Relaxed structures: YCuTe2

Biaxial strain was applied to YCuTe2 in the (10-10) plane. Positive strain is tensile. Indices refer to the conventional cell of the ordered crystal (P3m1). The atoms and the rest of the lattice relaxed, so that the only stress is the imposed one.

YCuTe2 (P3m1), -1.2% biaxial strain in the (10-10) plane, relaxed in PBEsol (VASP):
{"group": "Cm", "cell": {"a": 7.512, "b": 4.241, "c": 6.7, "beta": 90.46}, "sites": [["Cu", "2a", 0.3355, 0, 0.6417], ["Te", "2a", 0.1661, 0.5, 0.7287], ["Te", "2a", 0.3321, 0, 0.2575], ["Y", "2a", 0.4996, 0.5, 0.0061]]}

YCuTe2 (P3m1), +1.2% biaxial strain in the (10-10) plane, relaxed in PBEsol (VASP):
{"group": "Cm", "cell": {"a": 7.362, "b": 4.344, "c": 6.862, "beta": 90.48}, "sites": [["Cu", "2a", 0.1687, 0.5, 0.637], ["Te", "2a", 0.1656, 0.5, 0.2573], ["Te", "2a", 0.3327, 0, 0.7317], ["Y", "2a", 0.4996, 0.5, 0.008]]}

YCuTe2 (P3m1), +2.4% biaxial strain in the (10-10) plane, relaxed in PBEsol (VASP):
{"group": "Cm", "cell": {"a": 7.289, "b": 4.396, "c": 6.944, "beta": 90.96}, "sites": [["Cu", "2a", 0.1708, 0.5, 0.6348], ["Te", "2a", 0.1645, 0.5, 0.2571], ["Te", "2a", 0.3322, 0, 0.7331], ["Y", "2a", 0.4992, 0.5, 0.009]]}

YCuTe2 (P3m1), +2.4% biaxial strain in the (10-10) plane, other dimensions held, relaxed in PBEsol (VASP):
{"group": "Cm", "cell": {"a": 7.435, "b": 4.396, "c": 6.944, "beta": 90.0}, "sites": [["Cu", "2a", 0.3299, 0, 0.6357], ["Te", "2a", 0.1665, 0.5, 0.7335], ["Te", "2a", 0.3363, 0, 0.2556], ["Y", "2a", 0.0006, 0, 0.0092]]}
